Relaxed structures: HfTaB2

In HfTaB2, one B atom in 16 (next to 4 Hf and 2 Ta) was replaced by N, Si or Cl. All runs used one cell of 32 atoms, in which the atoms and the lattice relaxed.

N substituting for B (next to 4 Hf and 2 Ta) in HfTaB2 (P4/mmm), 1 in 16, relaxed in r2SCAN (VASP):
{"group": "I4/mmm", "cell": {"a": 9.342, "c": 9.359}, "sites": [["B", "2b", 0, 0, 0.5], ["B", "4c", 0, 0.5, 0], ["B", "8h", 0.2488, 0.2488, 0], ["B", "16n", 0, 0.2491, 0.2498], ["Hf", "8i", 0, 0.2427, 0], ["Hf", "8j", 0, 0.2503, 0.5], ["N", "2a", 0, 0, 0], ["Ta", "4d", 0, 0.5, 0.25], ["Ta", "4e", 0, 0, 0.2506], ["Ta", "8f", 0.25, 0.25, 0.25]]}

N substituting for B (next to 4 Hf and 2 Ta) in HfTaB2 (P4/mmm), 1 in 16, relaxed in PBEsol (VASP):
{"group": "I4/mmm", "cell": {"a": 9.287, "c": 9.299}, "sites": [["B", "2b", 0, 0, 0.5], ["B", "4c", 0, 0.5, 0], ["B", "8h", 0.2491, 0.2491, 0], ["B", "16n", 0, 0.2493, 0.2499], ["Hf", "8i", 0, 0.2428, 0], ["Hf", "8j", 0, 0.2502, 0.5], ["N", "2a", 0, 0, 0], ["Ta", "4d", 0, 0.5, 0.25], ["Ta", "4e", 0, 0, 0.2491], ["Ta", "8f", 0.25, 0.25, 0.25]]}

Si substituting for B (next to 4 Hf and 2 Ta) in HfTaB2 (P4/mmm), 1 in 16, relaxed in r2SCAN (VASP):
{"group": "I4/mmm", "cell": {"a": 9.455, "c": 9.445}, "sites": [["B", "2b", 0, 0, 0.5], ["B", "4c", 0, 0.5, 0], ["B", "8h", 0.2495, 0.2495, 0], ["B", "16n", 0, 0.2505, 0.2506], ["Hf", "8i", 0, 0.2614, 0], ["Hf", "8j", 0, 0.2501, 0.5], ["Si", "2a", 0, 0, 0], ["Ta", "4d", 0, 0.5, 0.25], ["Ta", "4e", 0, 0, 0.262], ["Ta", "8f", 0.25, 0.25, 0.25]]}

Si substituting for B (next to 4 Hf and 2 Ta) in HfTaB2 (P4/mmm), 1 in 16, relaxed in PBEsol (VASP):
{"group": "I4/mmm", "cell": {"a": 9.395, "c": 9.389}, "sites": [["B", "2b", 0, 0, 0.5], ["B", "4c", 0, 0.5, 0], ["B", "8h", 0.2495, 0.2495, 0], ["B", "16n", 0, 0.2504, 0.2505], ["Hf", "8i", 0, 0.2615, 0], ["Hf", "8j", 0, 0.2501, 0.5], ["Si", "2a", 0, 0, 0], ["Ta", "4d", 0, 0.5, 0.25], ["Ta", "4e", 0, 0, 0.2621], ["Ta", "8f", 0.25, 0.25, 0.25]]}

Cl substituting for B (next to 4 Hf and 2 Ta) in HfTaB2 (P4/mmm), 1 in 16, relaxed in r2SCAN (VASP):
{"group": "I4/mmm", "cell": {"a": 9.428, "c": 9.448}, "sites": [["B", "2b", 0, 0, 0.5], ["B", "4c", 0, 0.5, 0], ["B", "8h", 0.2483, 0.2483, 0], ["B", "16n", 0, 0.2493, 0.2506], ["Cl", "2a", 0, 0, 0], ["Hf", "8i", 0, 0.2601, 0], ["Hf", "8j", 0, 0.2512, 0.5], ["Ta", "4d", 0, 0.5, 0.25], ["Ta", "4e", 0, 0, 0.2672], ["Ta", "8f", 0.25, 0.25, 0.25]]}

Cl substituting for B (next to 4 Hf and 2 Ta) in HfTaB2 (P4/mmm), 1 in 16, relaxed in PBEsol (VASP):
{"group": "I4/mmm", "cell": {"a": 9.369, "c": 9.383}, "sites": [["B", "2b", 0, 0, 0.5], ["B", "4c", 0, 0.5, 0], ["B", "8h", 0.2486, 0.2486, 0], ["B", "16n", 0, 0.2495, 0.2506], ["Cl", "2a", 0, 0, 0], ["Hf", "8i", 0, 0.2592, 0], ["Hf", "8j", 0, 0.2509, 0.5], ["Ta", "4d", 0, 0.5, 0.25], ["Ta", "4e", 0, 0, 0.2652], ["Ta", "8f", 0.25, 0.25, 0.25]]}
